Relaxed structures: MgS

Biaxial strain was applied to MgS in the (0001) plane. Positive strain is tensile. The atoms and the rest of the lattice relaxed, so that the only stress is the imposed one.

MgS (P3m1), relaxed in PBEsol+D3(BJ) (SIESTA):
{"group": "P3m1", "cell": {"a": 3.997, "c": 25.946}, "sites": [["Mg", "1a", 0, 0, 0.1252], ["Mg", "1a", 0, 0, 0.3748], ["Mg", "1a", 0, 0, 0.7503], ["Mg", "1b", "1/3", "2/3", 0.0009], ["Mg", "1b", "1/3", "2/3", 0.2496], ["Mg", "1b", "1/3", "2/3", 0.6252], ["Mg", "1c", "2/3", "1/3", 0.5], ["Mg", "1c", "2/3", "1/3", 0.8756], ["S", "1a", 0, 0, 0.0312], ["S", "1a", 0, 0, 0.2806], ["S", "1a", 0, 0, 0.6561], ["S", "1b", "1/3", "2/3", 0.1556], ["S", "1b", "1/3", "2/3", 0.5309], ["S", "1b", "1/3", "2/3", 0.9066], ["S", "1c", "2/3", "1/3", 0.4058], ["S", "1c", "2/3", "1/3", 0.7813]]}

MgS (P3m1), -1% biaxial strain in the (0001) plane, relaxed in PBE (our DFT code):
{"group": "P3m1", "cell": {"a": 3.994, "c": 26.451}, "sites": [["Mg", "1a", 0, 0, 0.1247], ["Mg", "1a", 0, 0, 0.3744], ["Mg", "1a", 0, 0, 0.7498], ["Mg", "1b", "1/3", "2/3", 0.0002], ["Mg", "1b", "1/3", "2/3", 0.2492], ["Mg", "1b", "1/3", "2/3", 0.6247], ["Mg", "1c", "2/3", "1/3", 0.4996], ["Mg", "1c", "2/3", "1/3", 0.875], ["S", "1a", 0, 0, 0.0316], ["S", "1a", 0, 0, 0.2812], ["S", "1a", 0, 0, 0.6566], ["S", "1b", "1/3", "2/3", 0.1562], ["S", "1b", "1/3", "2/3", 0.5314], ["S", "1b", "1/3", "2/3", 0.9069], ["S", "1c", "2/3", "1/3", 0.4063], ["S", "1c", "2/3", "1/3", 0.7817]]}

MgS (P3m1), -1% biaxial strain in the (0001) plane, relaxed in r2SCAN (our DFT code):
{"group": "P3m1", "cell": {"a": 3.969, "c": 26.289}, "sites": [["Mg", "1a", 0, 0, 0.1247], ["Mg", "1a", 0, 0, 0.3744], ["Mg", "1a", 0, 0, 0.7499], ["Mg", "1b", "1/3", "2/3", 0.0002], ["Mg", "1b", "1/3", "2/3", 0.2492], ["Mg", "1b", "1/3", "2/3", 0.6247], ["Mg", "1c", "2/3", "1/3", 0.4995], ["Mg", "1c", "2/3", "1/3", 0.875], ["S", "1a", 0, 0, 0.0316], ["S", "1a", 0, 0, 0.2811], ["S", "1a", 0, 0, 0.6566], ["S", "1b", "1/3", "2/3", 0.1562], ["S", "1b", "1/3", "2/3", 0.5315], ["S", "1b", "1/3", "2/3", 0.9069], ["S", "1c", "2/3", "1/3", 0.4063], ["S", "1c", "2/3", "1/3", 0.7818]]}

MgS (P3m1), -1% biaxial strain in the (0001) plane, relaxed in PBEsol+D3(BJ) (SIESTA):
{"group": "P3m1", "cell": {"a": 3.957, "c": 26.196}, "sites": [["Mg", "1a", 0, 0, 0.1247], ["Mg", "1a", 0, 0, 0.3743], ["Mg", "1a", 0, 0, 0.7499], ["Mg", "1b", "1/3", "2/3", 0.0002], ["Mg", "1b", "1/3", "2/3", 0.2491], ["Mg", "1b", "1/3", "2/3", 0.6247], ["Mg", "1c", "2/3", "1/3", 0.4995], ["Mg", "1c", "2/3", "1/3", 0.875], ["S", "1a", 0, 0, 0.0317], ["S", "1a", 0, 0, 0.2811], ["S", "1a", 0, 0, 0.6567], ["S", "1b", "1/3", "2/3", 0.1561], ["S", "1b", "1/3", "2/3", 0.5315], ["S", "1b", "1/3", "2/3", 0.907], ["S", "1c", "2/3", "1/3", 0.4063], ["S", "1c", "2/3", "1/3", 0.7818]]}

MgS (P3m1), +1% biaxial strain in the (0001) plane, relaxed in PBE (our DFT code):
{"group": "P3m1", "cell": {"a": 4.074, "c": 26.035}, "sites": [["Mg", "1a", 0, 0, 0.1256], ["Mg", "1a", 0, 0, 0.3751], ["Mg", "1a", 0, 0, 0.7508], ["Mg", "1b", "1/3", "2/3", 0.0013], ["Mg", "1b", "1/3", "2/3", 0.2498], ["Mg", "1b", "1/3", "2/3", 0.6255], ["Mg", "1c", "2/3", "1/3", 0.5003], ["Mg", "1c", "2/3", "1/3", 0.876], ["S", "1a", 0, 0, 0.0309], ["S", "1a", 0, 0, 0.2801], ["S", "1a", 0, 0, 0.6558], ["S", "1b", "1/3", "2/3", 0.1552], ["S", "1b", "1/3", "2/3", 0.5306], ["S", "1b", "1/3", "2/3", 0.9063], ["S", "1c", "2/3", "1/3", 0.4053], ["S", "1c", "2/3", "1/3", 0.781]]}

MgS (P3m1), +1% biaxial strain in the (0001) plane, relaxed in r2SCAN (our DFT code):
{"group": "P3m1", "cell": {"a": 4.049, "c": 25.876}, "sites": [["Mg", "1a", 0, 0, 0.1255], ["Mg", "1a", 0, 0, 0.3751], ["Mg", "1a", 0, 0, 0.7508], ["Mg", "1b", "1/3", "2/3", 0.0012], ["Mg", "1b", "1/3", "2/3", 0.2498], ["Mg", "1b", "1/3", "2/3", 0.6256], ["Mg", "1c", "2/3", "1/3", 0.5003], ["Mg", "1c", "2/3", "1/3", 0.876], ["S", "1a", 0, 0, 0.0308], ["S", "1a", 0, 0, 0.2801], ["S", "1a", 0, 0, 0.6558], ["S", "1b", "1/3", "2/3", 0.1552], ["S", "1b", "1/3", "2/3", 0.5306], ["S", "1b", "1/3", "2/3", 0.9062], ["S", "1c", "2/3", "1/3", 0.4053], ["S", "1c", "2/3", "1/3", 0.781]]}

MgS (P3m1), +1% biaxial strain in the (0001) plane, relaxed in PBEsol+D3(BJ) (SIESTA):
{"group": "P3m1", "cell": {"a": 4.037, "c": 25.679}, "sites": [["Mg", "1a", 0, 0, 0.1258], ["Mg", "1a", 0, 0, 0.3751], ["Mg", "1a", 0, 0, 0.751], ["Mg", "1b", "1/3", "2/3", 0.0018], ["Mg", "1b", "1/3", "2/3", 0.2499], ["Mg", "1b", "1/3", "2/3", 0.6257], ["Mg", "1c", "2/3", "1/3", 0.5004], ["Mg", "1c", "2/3", "1/3", 0.8764], ["S", "1a", 0, 0, 0.0308], ["S", "1a", 0, 0, 0.2797], ["S", "1a", 0, 0, 0.6556], ["S", "1b", "1/3", "2/3", 0.1549], ["S", "1b", "1/3", "2/3", 0.5303], ["S", "1b", "1/3", "2/3", 0.9063], ["S", "1c", "2/3", "1/3", 0.405], ["S", "1c", "2/3", "1/3", 0.781]]}

MgS (P3m1), +2% biaxial strain in the (0001) plane, relaxed in PBE (our DFT code):
{"group": "P3m1", "cell": {"a": 4.115, "c": 25.828}, "sites": [["Mg", "1a", 0, 0, 0.126], ["Mg", "1a", 0, 0, 0.3754], ["Mg", "1a", 0, 0, 0.7512], ["Mg", "1b", "1/3", "2/3", 0.0019], ["Mg", "1b", "1/3", "2/3", 0.2501], ["Mg", "1b", "1/3", "2/3", 0.626], ["Mg", "1c", "2/3", "1/3", 0.5007], ["Mg", "1c", "2/3", "1/3", 0.8765], ["S", "1a", 0, 0, 0.0305], ["S", "1a", 0, 0, 0.2796], ["S", "1a", 0, 0, 0.6554], ["S", "1b", "1/3", "2/3", 0.1547], ["S", "1b", "1/3", "2/3", 0.5301], ["S", "1b", "1/3", "2/3", 0.906], ["S", "1c", "2/3", "1/3", 0.4048], ["S", "1c", "2/3", "1/3", 0.7807]]}

MgS (P3m1), +2% biaxial strain in the (0001) plane, relaxed in r2SCAN (our DFT code):
{"group": "P3m1", "cell": {"a": 4.089, "c": 25.669}, "sites": [["Mg", "1a", 0, 0, 0.126], ["Mg", "1a", 0, 0, 0.3754], ["Mg", "1a", 0, 0, 0.7513], ["Mg", "1b", "1/3", "2/3", 0.0018], ["Mg", "1b", "1/3", "2/3", 0.2501], ["Mg", "1b", "1/3", "2/3", 0.626], ["Mg", "1c", "2/3", "1/3", 0.5007], ["Mg", "1c", "2/3", "1/3", 0.8765], ["S", "1a", 0, 0, 0.0304], ["S", "1a", 0, 0, 0.2796], ["S", "1a", 0, 0, 0.6554], ["S", "1b", "1/3", "2/3", 0.1546], ["S", "1b", "1/3", "2/3", 0.5302], ["S", "1b", "1/3", "2/3", 0.9059], ["S", "1c", "2/3", "1/3", 0.4049], ["S", "1c", "2/3", "1/3", 0.7807]]}

MgS (P3m1), +2% biaxial strain in the (0001) plane, relaxed in PBEsol+D3(BJ) (SIESTA):
{"group": "P3m1", "cell": {"a": 4.077, "c": 25.404}, "sites": [["Mg", "1a", 0, 0, 0.1264], ["Mg", "1a", 0, 0, 0.3754], ["Mg", "1a", 0, 0, 0.7518], ["Mg", "1b", "1/3", "2/3", 0.0026], ["Mg", "1b", "1/3", "2/3", 0.2501], ["Mg", "1b", "1/3", "2/3", 0.6264], ["Mg", "1c", "2/3", "1/3", 0.5009], ["Mg", "1c", "2/3", "1/3", 0.8772], ["S", "1a", 0, 0, 0.0303], ["S", "1a", 0, 0, 0.2788], ["S", "1a", 0, 0, 0.6552], ["S", "1b", "1/3", "2/3", 0.154], ["S", "1b", "1/3", "2/3", 0.5297], ["S", "1b", "1/3", "2/3", 0.906], ["S", "1c", "2/3", "1/3", 0.4043], ["S", "1c", "2/3", "1/3", 0.7806]]}

MgS (P3m1), +2% biaxial strain in the (0001) plane, other dimensions held, relaxed in PBE (our DFT code):
{"group": "P3m1", "cell": {"a": 4.115, "c": 26.243}, "sites": [["Mg", "1a", 0, 0, 0.1256], ["Mg", "1a", 0, 0, 0.3751], ["Mg", "1a", 0, 0, 0.7508], ["Mg", "1b", "1/3", "2/3", 0.0013], ["Mg", "1b", "1/3", "2/3", 0.2498], ["Mg", "1b", "1/3", "2/3", 0.6256], ["Mg", "1c", "2/3", "1/3", 0.5003], ["Mg", "1c", "2/3", "1/3", 0.876], ["S", "1a", 0, 0, 0.0309], ["S", "1a", 0, 0, 0.2801], ["S", "1a", 0, 0, 0.6558], ["S", "1b", "1/3", "2/3", 0.1552], ["S", "1b", "1/3", "2/3", 0.5306], ["S", "1b", "1/3", "2/3", 0.9063], ["S", "1c", "2/3", "1/3", 0.4053], ["S", "1c", "2/3", "1/3", 0.781]]}

MgS (P3m1), +2% biaxial strain in the (0001) plane, other dimensions held, relaxed in r2SCAN (our DFT code):
{"group": "P3m1", "cell": {"a": 4.089, "c": 26.082}, "sites": [["Mg", "1a", 0, 0, 0.1255], ["Mg", "1a", 0, 0, 0.3751], ["Mg", "1a", 0, 0, 0.7508], ["Mg", "1b", "1/3", "2/3", 0.0013], ["Mg", "1b", "1/3", "2/3", 0.2498], ["Mg", "1b", "1/3", "2/3", 0.6256], ["Mg", "1c", "2/3", "1/3", 0.5003], ["Mg", "1c", "2/3", "1/3", 0.876], ["S", "1a", 0, 0, 0.0309], ["S", "1a", 0, 0, 0.2801], ["S", "1a", 0, 0, 0.6558], ["S", "1b", "1/3", "2/3", 0.1552], ["S", "1b", "1/3", "2/3", 0.5306], ["S", "1b", "1/3", "2/3", 0.9062], ["S", "1c", "2/3", "1/3", 0.4053], ["S", "1c", "2/3", "1/3", 0.781]]}

MgS (P3m1), +2% biaxial strain in the (0001) plane, other dimensions held, relaxed in PBEsol+D3(BJ) (SIESTA):
{"group": "P3m1", "cell": {"a": 4.077, "c": 25.943}, "sites": [["Mg", "1a", 0, 0, 0.1258], ["Mg", "1a", 0, 0, 0.375], ["Mg", "1a", 0, 0, 0.751], ["Mg", "1b", "1/3", "2/3", 0.0018], ["Mg", "1b", "1/3", "2/3", 0.2498], ["Mg", "1b", "1/3", "2/3", 0.6256], ["Mg", "1c", "2/3", "1/3", 0.5003], ["Mg", "1c", "2/3", "1/3", 0.8764], ["S", "1a", 0, 0, 0.0309], ["S", "1a", 0, 0, 0.2797], ["S", "1a", 0, 0, 0.6557], ["S", "1b", "1/3", "2/3", 0.1549], ["S", "1b", "1/3", "2/3", 0.5303], ["S", "1b", "1/3", "2/3", 0.9065], ["S", "1c", "2/3", "1/3", 0.405], ["S", "1c", "2/3", "1/3", 0.7811]]}
